Computed properties of CaCuTe2 (P4/mmm)

CaCuTe2 was derived from CaAgSe2 (P4/mmm) by replacing Se by Te, then replacing Ag by Cu.

How was it computed?
We optimised the atoms and lattice with plane-wave r2SCAN in VASP, keeping the symmetry. For comparison we relaxed it with PBEsol (GPAW) and the machine-learned potential MACE-MPA-0.

Computing times, on virtual CPUs of a shared Intel Xeon server
Method | k-points | One run
r2SCAN (VASP) | 9×9×6 | not given
PBEsol (GPAW) | 9×9×6 | 60 s on 2 CPUs
TPSS (VASP) | 9×9×6 | not given
HSE06 (VASP) | 8×8×6 | not given
MACE-MPA-0 | n/a | under 1 s on 1 CPU
One run is the wall time to compute the 4-atom cell from scratch, at fixed geometry with those k-points, plus any analysis of its bands, orbitals and charges, which differs between methods. HSE06 (VASP) takes its exact exchange from every second k-point along each axis.

A machine-learned potential finds that this structure, once disturbed, distorts and gains at least 174 meV per atom. Optical values are for the mean permittivity over polarisations, from direct transitions, broadened by 0.1 eV or more, and lack excitons, local fields and phonons. They have a k-mesh of their own (20×20×14), which can leave them a few per cent off. Free electrons have Gaussian fillings of 0.2 eV here, and an assumed damping of 0.1 eV. In tests on known metals, the reflectance of orange or red light was typically 5 points off, but up to 30 in coloured ones such as copper and gold. In tests on known crystals, the index and extinction at 193 nm were typically 0.1 off, and at times 0.6.

What does the calculation predict?
Property | r2SCAN | PBEsol | MACE-MPA-0
Formation energy (eV/atom) | −0.691 | −0.542 | −0.604
Volume per atom (Å³) | 27.41 | 26.06 | 27.64
Reflectance at 589 nm (%) | 21.5 | 38.1 | n/a
Refractive index at 589 nm | 2.25 | 3.10 | n/a
Extinction coefficient at 193 nm | 1.93 | 1.97 | n/a
Bulk modulus (GPa) | n/a | n/a | 42

It has no band gap in r2SCAN, and the states at the Fermi level are mainly Te p and Cu d. It has none in HSE06 either.

What is known of its stability?
At 0 K, PBEsol finds it unstable, with imaginary vibration at the zone centre (down to 42i cm⁻¹).

Where are the atoms?
The crystal is tetragonal (P4/mmm). Its primitive cell in POSCAR format:
CaCuTe2
1.0
4.2665 0 0
0 4.2665 0
0 0 6.0224
Ca Te Cu
1 2 1
Direct
0.5 0.5 0.5
0 0 0.5
0.5 0.5 0
0 0 0